Crystal record: BaZrSn2O6 (P4mm)

The starting structure is that of BaPbZrTiO6 (P4mm), with Pb replaced by Sn and Ti replaced by Sn.

Structure relaxed by PBEsol in the program VASP. Also run on that structure: the hybrid HSE06 (VASP). Relaxed separately: the machine-learned potential MACE-MPA-0.

Computing times, on virtual CPUs of a shared Intel Xeon server
Method | k-points | One run
PBEsol (VASP) | 7×7×3 | not given
OFR2 (VASP) | 7×7×3 | not given
r2SCAN (GPAW) | 7×7×3 | 6.1 min on 8 CPUs
r2SCANh (VASP) | 4×4×2 | not given
HSE06 (VASP) | 4×4×2 | not given
MACE-MPA-0 | n/a | under 1 s on 1 CPU
One run is the wall time to compute the 10-atom cell from scratch, at fixed geometry with those k-points, plus any analysis of its bands, orbitals and charges, which differs between methods. Semilocal runs correct the energies, forces and stresses of HSE06 (VASP) for a coarse k-mesh, and a single run's time leaves them out.

A machine-learned potential finds that this structure, once disturbed, distorts and gains at least 32 meV per atom. The HSE06 k-mesh is coarse, which can put its gap about 0.05 eV off.

The crystal is tetragonal (P4mm). Its primitive cell in JSON:
{"lattice_angstrom": [[4.1261, 0.0, 0.0], [0.0, 4.1261, 0.0], [0.0, 0.0, 8.3246]], "species": ["O", "O", "O", "O", "O", "O", "Zr", "Sn", "Sn", "Ba"], "fractional": [[0.5, 0.0, 0.2924], [0.5, 0.0, 0.7994], [0.0, 0.5, 0.2924], [0.0, 0.5, 0.7994], [0.5, 0.5, 0.0203], [0.5, 0.5, 0.5342], [0.5, 0.5, 0.2621], [0.5, 0.5, 0.7738], [0.0, 0.0, 0.9827], [0.0, 0.0, 0.5034]]}

Property | Method and value
Band gap (eV) | PBEsol gives 2.54, HSE06 gives 3.83
Formation energy (eV/atom) | PBEsol gives −2.411, MACE-MPA-0 gives −2.414
Volume per atom (Å³) | PBEsol gives 14.17, MACE-MPA-0 gives 15.07
Harmonic-mean electron mass (m_e) | PBEsol gives 0.578

In PBEsol the gap is indirect; the valence edge is mainly O p; the conduction edge is mainly Sn s and O p.

At 0 K, MACE-MPA-0 finds it unstable, with imaginary vibration at the zone centre (down to 126i cm⁻¹).